Relaxed structures: Y2IrPt3Al4

In Y2IrPt3Al4, one Al atom in 16 (site 1 of 3) was replaced by Ga, In or Sn. All runs used one cell of 40 atoms, in which the atoms and the lattice relaxed.

Ga substituting for Al (site 1 of 3) in Y2IrPt3Al4 (P-4m2), 1 in 16, relaxed in r2SCAN:
{"group": "I-4m2", "cell": {"a": 8.368, "c": 20.672}, "sites": [["Al", "2d", 0, 0.5, 0.75], ["Al", "4e", 0, 0, 0.2497], ["Al", "8h", 0.2496, 0.2504, 0.75], ["Al", "8i", 0, 0.2499, 0.0634], ["Al", "8i", 0, 0.2502, 0.5636], ["Ga", "2c", 0, 0.5, 0.25], ["Ir", "8g", 0.2499, 0.2499, 0.5], ["Pt", "2a", 0, 0, 0], ["Pt", "2b", 0, 0, 0.5], ["Pt", "4f", 0, 0.5, 0.0001], ["Pt", "8i", 0, 0.2486, 0.1816], ["Pt", "8i", 0, 0.2494, 0.6821], ["Y", "8i", 0, 0.2487, 0.8784], ["Y", "8i", 0, 0.2505, 0.3785]]}

Ga substituting for Al (site 1 of 3) in Y2IrPt3Al4 (P-4m2), 1 in 16, relaxed in PBEsol:
{"group": "I-4m2", "cell": {"a": 8.307, "c": 20.695}, "sites": [["Al", "2d", 0, 0.5, 0.75], ["Al", "4e", 0, 0, 0.2497], ["Al", "8h", 0.2499, 0.2501, 0.75], ["Al", "8i", 0, 0.2499, 0.0638], ["Al", "8i", 0, 0.2502, 0.5641], ["Ga", "2c", 0, 0.5, 0.25], ["Ir", "8g", 0.2499, 0.2499, 0.5], ["Pt", "2a", 0, 0, 0], ["Pt", "2b", 0, 0, 0.5], ["Pt", "4f", 0, 0.5, 0.5], ["Pt", "8i", 0, 0.2488, 0.1813], ["Pt", "8i", 0, 0.2494, 0.6819], ["Y", "8i", 0, 0.2487, 0.8789], ["Y", "8i", 0, 0.2505, 0.3789]]}

Ga substituting for Al (site 1 of 3) in Y2IrPt3Al4 (P-4m2), 1 in 16, relaxed in HSE06:
{"group": "I-4m2", "cell": {"a": 8.351, "c": 20.702}, "sites": [["Al", "2d", 0, 0.5, 0.75], ["Al", "4e", 0, 0, 0.2496], ["Al", "8h", 0.2499, 0.2501, 0.75], ["Al", "8i", 0, 0.2499, 0.0631], ["Al", "8i", 0, 0.2502, 0.5635], ["Ga", "2c", 0, 0.5, 0.25], ["Ir", "8g", 0.2499, 0.2499, 0.5], ["Pt", "2a", 0, 0, 0], ["Pt", "2b", 0, 0, 0.5], ["Pt", "4f", 0, 0.5, 0], ["Pt", "8i", 0, 0.2484, 0.1813], ["Pt", "8i", 0, 0.2492, 0.6821], ["Y", "8i", 0, 0.2487, 0.8787], ["Y", "8i", 0, 0.2504, 0.3788]]}

In substituting for Al (site 1 of 3) in Y2IrPt3Al4 (P-4m2), 1 in 16, relaxed in r2SCAN:
{"group": "I-4m2", "cell": {"a": 8.367, "c": 20.886}, "sites": [["Al", "2d", 0, 0.5, 0.75], ["Al", "4e", 0, 0, 0.2536], ["Al", "8h", 0.2471, 0.2529, 0.75], ["Al", "8i", 0, 0.2502, 0.0629], ["Al", "8i", 0, 0.2508, 0.5628], ["In", "2c", 0, 0.5, 0.25], ["Ir", "8g", 0.2499, 0.2499, 0], ["Pt", "2a", 0, 0, 0], ["Pt", "2b", 0, 0, 0.5], ["Pt", "4f", 0, 0.5, 0.0006], ["Pt", "8i", 0, 0.2343, 0.1798], ["Pt", "8i", 0, 0.2515, 0.6806], ["Y", "8i", 0, 0.248, 0.3805], ["Y", "8i", 0, 0.2496, 0.8792]]}

In substituting for Al (site 1 of 3) in Y2IrPt3Al4 (P-4m2), 1 in 16, relaxed in PBEsol:
{"group": "I-4m2", "cell": {"a": 8.31, "c": 20.885}, "sites": [["Al", "2d", 0, 0.5, 0.75], ["Al", "4e", 0, 0, 0.2542], ["Al", "8h", 0.2474, 0.2526, 0.75], ["Al", "8i", 0, 0.2501, 0.0635], ["Al", "8i", 0, 0.2507, 0.5633], ["In", "2c", 0, 0.5, 0.25], ["Ir", "8g", 0.2499, 0.2499, 0], ["Pt", "2a", 0, 0, 0], ["Pt", "2b", 0, 0, 0.5], ["Pt", "4f", 0, 0.5, 0.0006], ["Pt", "8i", 0, 0.2335, 0.1797], ["Pt", "8i", 0, 0.252, 0.6803], ["Y", "8i", 0, 0.2488, 0.3808], ["Y", "8i", 0, 0.2496, 0.8796]]}

In substituting for Al (site 1 of 3) in Y2IrPt3Al4 (P-4m2), 1 in 16, relaxed in HSE06:
{"group": "I-4m2", "cell": {"a": 8.342, "c": 20.955}, "sites": [["Al", "2d", 0, 0.5, 0.75], ["Al", "4e", 0, 0, 0.2541], ["Al", "8h", 0.247, 0.253, 0.75], ["Al", "8i", 0, 0.2502, 0.0628], ["Al", "8i", 0, 0.2506, 0.5625], ["In", "2c", 0, 0.5, 0.25], ["Ir", "8g", 0.2498, 0.2498, 0], ["Pt", "2a", 0, 0, 0], ["Pt", "2b", 0, 0, 0.5], ["Pt", "4f", 0, 0.5, 0.0006], ["Pt", "8i", 0, 0.2333, 0.1796], ["Pt", "8i", 0, 0.2518, 0.6803], ["Y", "8i", 0, 0.2484, 0.3808], ["Y", "8i", 0, 0.2502, 0.8799]]}

Sn substituting for Al (site 1 of 3) in Y2IrPt3Al4 (P-4m2), 1 in 16, relaxed in r2SCAN:
{"group": "I-4m2", "cell": {"a": 8.393, "c": 20.756}, "sites": [["Al", "2d", 0, 0.5, 0.75], ["Al", "4e", 0, 0, 0.2511], ["Al", "8h", 0.2477, 0.2523, 0.75], ["Al", "8i", 0, 0.2499, 0.0626], ["Al", "8i", 0, 0.2513, 0.5634], ["Ir", "8g", 0.2496, 0.2496, 0.5], ["Pt", "2a", 0, 0, 0], ["Pt", "2b", 0, 0, 0.5], ["Pt", "4f", 0, 0.5, 0.0001], ["Pt", "8i", 0, 0.2395, 0.1796], ["Pt", "8i", 0, 0.2497, 0.6816], ["Sn", "2c", 0, 0.5, 0.25], ["Y", "8i", 0, 0.2464, 0.8781], ["Y", "8i", 0, 0.2484, 0.3801]]}

Sn substituting for Al (site 1 of 3) in Y2IrPt3Al4 (P-4m2), 1 in 16, relaxed in PBEsol:
{"group": "I-4m2", "cell": {"a": 8.333, "c": 20.771}, "sites": [["Al", "2d", 0, 0.5, 0.75], ["Al", "4e", 0, 0, 0.2516], ["Al", "8h", 0.2476, 0.2524, 0.75], ["Al", "8i", 0, 0.2498, 0.0632], ["Al", "8i", 0, 0.2513, 0.5638], ["Ir", "8g", 0.2497, 0.2497, 0.5], ["Pt", "2a", 0, 0, 0], ["Pt", "2b", 0, 0, 0.5], ["Pt", "4f", 0, 0.5, 0.0002], ["Pt", "8i", 0, 0.2388, 0.1795], ["Pt", "8i", 0, 0.2501, 0.6812], ["Sn", "2c", 0, 0.5, 0.25], ["Y", "8i", 0, 0.2468, 0.8785], ["Y", "8i", 0, 0.2488, 0.3805]]}

Sn substituting for Al (site 1 of 3) in Y2IrPt3Al4 (P-4m2), 1 in 16, relaxed in HSE06:
{"group": "I-4m2", "cell": {"a": 8.384, "c": 20.731}, "sites": [["Al", "2d", 0, 0.5, 0.75], ["Al", "4e", 0, 0, 0.2505], ["Al", "8h", 0.2484, 0.2516, 0.75], ["Al", "8i", 0, 0.2499, 0.0623], ["Al", "8i", 0, 0.2512, 0.5634], ["Ir", "8g", 0.2495, 0.2495, 0.5], ["Pt", "2a", 0, 0, 0], ["Pt", "2b", 0, 0, 0.5], ["Pt", "4f", 0, 0.5, 0.5001], ["Pt", "8i", 0, 0.2403, 0.1793], ["Pt", "8i", 0, 0.2493, 0.6818], ["Sn", "2c", 0, 0.5, 0.25], ["Y", "8i", 0, 0.2459, 0.878], ["Y", "8i", 0, 0.2493, 0.3801]]}
